Relaxed structures: CoAl2O4

One point defect at a time was put into CoAl2O4: O vacancy; Co vacancy; Al-on-Co antisite. The perfect cell has 28 atoms. Its lattice was held, and the atoms relaxed.

CoAl2O4 (Fd-3m), spin-polarized, relaxed in LDA (VASP):
{"group": "Fd-3m", "origin": 2, "cell": {"a": 8.01}, "sites": [["Al", "16c", 0, 0, 0], ["Co", "8b", 0.125, 0.125, 0.625], ["O", "32e", 0.0136, 0.0136, 0.2364]]}

A neutral O vacancy in CoAl2O4 (Fd-3m), 28-atom cell, spin-polarized, relaxed in LDA (VASP):
27
Lattice="0 -4.0048 -4.0048 0 -4.0048 4.0048 -8.0096 0 0" pbc="T T T"
Al -7.028 -3.014 -2.981
O -5.122 -2.932 -2.864
O -1.099 -5.107 -1.138
O -6.898 -2.924 -1.081
O -5.122 -1.141 -1.073
Al -2.972 -4.992 -1.034
Al -5.003 -3.031 -0.973
Al -7.028 -1.023 -0.99
O -3.091 -3.119 -0.885
O -4.845 -4.937 -0.835
Co -0.027 -4.04 0.035
O -0.919 -7.084 0.888
O -4.845 -3.17 0.933
O -7.128 -0.9 0.9
Al -5.004 -5.05 1.046
Al -2.972 -2.971 0.987
Al -1.014 -0.973 0.973
O -6.887 -5.132 1.127
O -1.099 -2.867 1.102
O -2.901 -1.096 1.096
Co -2.152 -5.848 1.843
Co -5.991 -2.013 2.013
O -2.875 -2.872 2.872
Al -0.987 -2.996 2.996
O -0.919 -4.893 3.079
O -7.108 -3.121 3.121
Co -3.98 -3.973 3.973

A neutral Co vacancy in CoAl2O4 (Fd-3m), 28-atom cell, spin-polarized, relaxed in LDA (VASP):
{"group": "P-4m2", "cell": {"a": 5.664, "c": 8.01}, "sites": [["Al", "4j", 0, 0.2473, 0.1305], ["Al", "4k", 0.2386, 0.5, 0.3771], ["Co", "1b", 0.5, 0.5, 0], ["Co", "2g", 0, 0.5, 0.7453], ["O", "4j", 0, 0.2283, 0.89], ["O", "4j", 0, 0.2819, 0.3538], ["O", "4k", 0.2299, 0.5, 0.1307], ["O", "4k", 0.278, 0.5, 0.6147]]}

A neutral Al-on-Co antisite in CoAl2O4 (Fd-3m), 28-atom cell, spin-polarized, relaxed in LDA (VASP):
{"group": "P-4m2", "cell": {"a": 5.664, "c": 8.01}, "sites": [["Al", "1d", 0, 0, 0.5], ["Al", "4j", 0, 0.2498, 0.1235], ["Al", "4k", 0.2542, 0.5, 0.3766], ["Co", "1b", 0.5, 0.5, 0], ["Co", "2g", 0, 0.5, 0.7545], ["O", "4j", 0, 0.2194, 0.8883], ["O", "4j", 0, 0.2638, 0.3726], ["O", "4k", 0.2178, 0.5, 0.1459], ["O", "4k", 0.2766, 0.5, 0.6101]]}
